Relaxed structures: Ge2Si

One point defect at a time was put into Ge2Si: Ge vacancy (next to 3 Ge and 1 Si); Li interstitial. The perfect cell has 24 atoms. Its lattice was held, and the atoms relaxed.

Ge2Si (P-3m1), relaxed in r2SCAN:
{"group": "P-3m1", "cell": {"a": 3.954, "c": 9.681}, "sites": [["Ge", "2c", 0, 0, 0.1264], ["Ge", "2d", "1/3", "2/3", 0.7866], ["Si", "2d", "1/3", "2/3", 0.5382]]}

Ge2Si (P-3m1), relaxed in r2SCAN+rVV10:
{"group": "P-3m1", "cell": {"a": 3.943, "c": 9.654}, "sites": [["Ge", "2c", 0, 0, 0.1263], ["Ge", "2d", "1/3", "2/3", 0.7867], ["Si", "2d", "1/3", "2/3", 0.5382]]}

A neutral Ge vacancy (next to 3 Ge and 1 Si) in Ge2Si (P-3m1), 24-atom cell, spin-polarized, relaxed in r2SCAN:
{"group": "P3m1", "cell": {"a": 7.908, "c": 9.681}, "sites": [["Ge", "1b", "1/3", "2/3", 0.2072], ["Ge", "1c", "2/3", "1/3", 0.1332], ["Ge", "1c", "2/3", "1/3", 0.8756], ["Ge", "3d", 0.0006, 0.5003, 0.7878], ["Ge", "3d", 0.1566, 0.3132, 0.8633], ["Ge", "3d", 0.1651, 0.3302, 0.1199], ["Ge", "3d", 0.3287, 0.1643, 0.2161], ["Si", "1a", 0, 0, 0.5556], ["Si", "1b", "1/3", "2/3", 0.4605], ["Si", "3d", 0.329, 0.1645, 0.4681], ["Si", "3d", 0.5002, 0.0004, 0.5386]]}

A neutral Ge vacancy (next to 3 Ge and 1 Si) in Ge2Si (P-3m1), 24-atom cell, spin-polarized, relaxed in PBEsol:
{"group": "P3m1", "cell": {"a": 7.903, "c": 9.671}, "sites": [["Ge", "1b", "1/3", "2/3", 0.2038], ["Ge", "1c", "2/3", "1/3", 0.13], ["Ge", "1c", "2/3", "1/3", 0.8694], ["Ge", "3d", 0.0081, 0.504, 0.793], ["Ge", "3d", 0.1418, 0.2836, 0.8576], ["Ge", "3d", 0.1643, 0.3286, 0.1163], ["Ge", "3d", 0.3284, 0.1642, 0.2179], ["Si", "1a", 0, 0, 0.5609], ["Si", "1b", "1/3", "2/3", 0.4605], ["Si", "3d", 0.3286, 0.1643, 0.4707], ["Si", "3d", 0.5001, 0.0001, 0.5409]]}

A neutral Ge vacancy (next to 3 Ge and 1 Si) in Ge2Si (P-3m1), 24-atom cell, spin-polarized, relaxed in r2SCAN+rVV10:
{"group": "P3m1", "cell": {"a": 7.887, "c": 9.654}, "sites": [["Ge", "1b", "1/3", "2/3", 0.2045], ["Ge", "1c", "2/3", "1/3", 0.135], ["Ge", "1c", "2/3", "1/3", 0.8758], ["Ge", "3d", 0.0016, 0.5008, 0.7887], ["Ge", "3d", 0.1538, 0.3077, 0.8607], ["Ge", "3d", 0.1646, 0.3291, 0.1178], ["Ge", "3d", 0.3275, 0.1638, 0.2168], ["Si", "1a", 0, 0, 0.5618], ["Si", "1b", "1/3", "2/3", 0.4592], ["Si", "3d", 0.3284, 0.1642, 0.4695], ["Si", "3d", 0.5001, 0.0003, 0.5389]]}

A neutral Li interstitial in Ge2Si (P-3m1), 24-atom cell, relaxed in r2SCAN:
{"group": "P3m1", "cell": {"a": 7.908, "c": 9.681}, "sites": [["Ge", "1a", 0, 0, 0.7778], ["Ge", "1b", "1/3", "2/3", 0.2228], ["Ge", "1c", "2/3", "1/3", 0.1248], ["Ge", "1c", "2/3", "1/3", 0.8735], ["Ge", "3d", 0.1682, 0.3364, 0.8711], ["Ge", "3d", 0.171, 0.3419, 0.1288], ["Ge", "3d", 0.3358, 0.1679, 0.2149], ["Ge", "3d", 0.5013, 0.0025, 0.7853], ["Li", "1a", 0, 0, 0.037], ["Si", "1a", 0, 0, 0.5314], ["Si", "1b", "1/3", "2/3", 0.4695], ["Si", "3d", 0.3341, 0.1671, 0.463], ["Si", "3d", 0.5006, 0.0011, 0.5373]]}

A neutral Li interstitial in Ge2Si (P-3m1), 24-atom cell, relaxed in PBEsol:
{"group": "P3m1", "cell": {"a": 7.903, "c": 9.671}, "sites": [["Ge", "1a", 0, 0, 0.7772], ["Ge", "1b", "1/3", "2/3", 0.2243], ["Ge", "1c", "2/3", "1/3", 0.1252], ["Ge", "1c", "2/3", "1/3", 0.8737], ["Ge", "3d", 0.1681, 0.3362, 0.8709], ["Ge", "3d", 0.1712, 0.3425, 0.1287], ["Ge", "3d", 0.3353, 0.1676, 0.2148], ["Ge", "3d", 0.5014, 0.0027, 0.7851], ["Li", "1a", 0, 0, 0.037], ["Si", "1a", 0, 0, 0.5306], ["Si", "1b", "1/3", "2/3", 0.471], ["Si", "3d", 0.3341, 0.167, 0.4631], ["Si", "3d", 0.5007, 0.0014, 0.5371]]}

A neutral Li interstitial in Ge2Si (P-3m1), 24-atom cell, relaxed in r2SCAN+rVV10:
{"group": "P3m1", "cell": {"a": 7.887, "c": 9.654}, "sites": [["Ge", "1a", 0, 0, 0.7773], ["Ge", "1b", "1/3", "2/3", 0.2233], ["Ge", "1c", "2/3", "1/3", 0.1246], ["Ge", "1c", "2/3", "1/3", 0.8739], ["Ge", "3d", 0.1682, 0.3364, 0.8713], ["Ge", "3d", 0.1711, 0.3423, 0.1286], ["Ge", "3d", 0.3357, 0.1679, 0.2149], ["Ge", "3d", 0.5014, 0.0027, 0.7854], ["Li", "1a", 0, 0, 0.0367], ["Si", "1a", 0, 0, 0.531], ["Si", "1b", "1/3", "2/3", 0.4698], ["Si", "3d", 0.334, 0.167, 0.463], ["Si", "3d", 0.5006, 0.0012, 0.5374]]}
